Relaxed structures: Sc4AlN5

In Sc4AlN5, one Al atom in 4 was replaced by In, Sn or Pb. All runs used one cell of 40 atoms, in which the atoms and the lattice relaxed.

In substituting for Al in Sc4AlN5 (R-3m), 1 in 4, relaxed in PBE (VASP):
{"group": "R-3m", "cell": {"a": 6.337, "c": 38.518}, "sites": [["Al", "9d", 0, 0.5, 0.5], ["In", "3b", 0, 0, 0.5], ["N", "3a", 0, 0, 0], ["N", "6c", 0, 0, 0.1967], ["N", "6c", 0, 0, 0.4019], ["N", "9e", 0, 0.5, 0], ["N", "18h", 0.0023, 0.5012, 0.4011], ["N", "18h", 0.0168, 0.5084, 0.8022], ["Sc", "6c", 0, 0, 0.1018], ["Sc", "6c", 0, 0, 0.2994], ["Sc", "18h", 0.0001, 0.5, 0.2993], ["Sc", "18h", 0.002, 0.501, 0.8979]]}

Sn substituting for Al in Sc4AlN5 (R-3m), 1 in 4, relaxed in PBE (VASP):
{"group": "R-3m", "cell": {"a": 6.314, "c": 38.612}, "sites": [["Al", "9e", 0, 0.5, 0], ["N", "3b", 0, 0, 0.5], ["N", "6c", 0, 0, 0.098], ["N", "6c", 0, 0, 0.3034], ["N", "9d", 0, 0.5, 0.5], ["N", "18h", 0.0008, 0.5004, 0.9017], ["N", "18h", 0.0109, 0.5054, 0.3032], ["Sc", "6c", 0, 0, 0.2001], ["Sc", "6c", 0, 0, 0.3987], ["Sc", "18h", 0.0001, 0.5001, 0.7996], ["Sc", "18h", 0.0039, 0.502, 0.3989], ["Sn", "3a", 0, 0, 0]]}

Pb substituting for Al in Sc4AlN5 (R-3m), 1 in 4, relaxed in PBE (VASP):
{"group": "R-3m", "cell": {"a": 6.341, "c": 38.691}, "sites": [["Al", "9d", 0, 0.5, 0.5], ["N", "3a", 0, 0, 0], ["N", "6c", 0, 0, 0.1969], ["N", "6c", 0, 0, 0.402], ["N", "9e", 0, 0.5, 0], ["N", "18h", 0.0019, 0.501, 0.4013], ["N", "18h", 0.0199, 0.51, 0.8025], ["Pb", "3b", 0, 0, 0.5], ["Sc", "6c", 0, 0, 0.1006], ["Sc", "6c", 0, 0, 0.3], ["Sc", "18h", 0.0003, 0.5001, 0.2998], ["Sc", "18h", 0.0048, 0.5024, 0.8992]]}
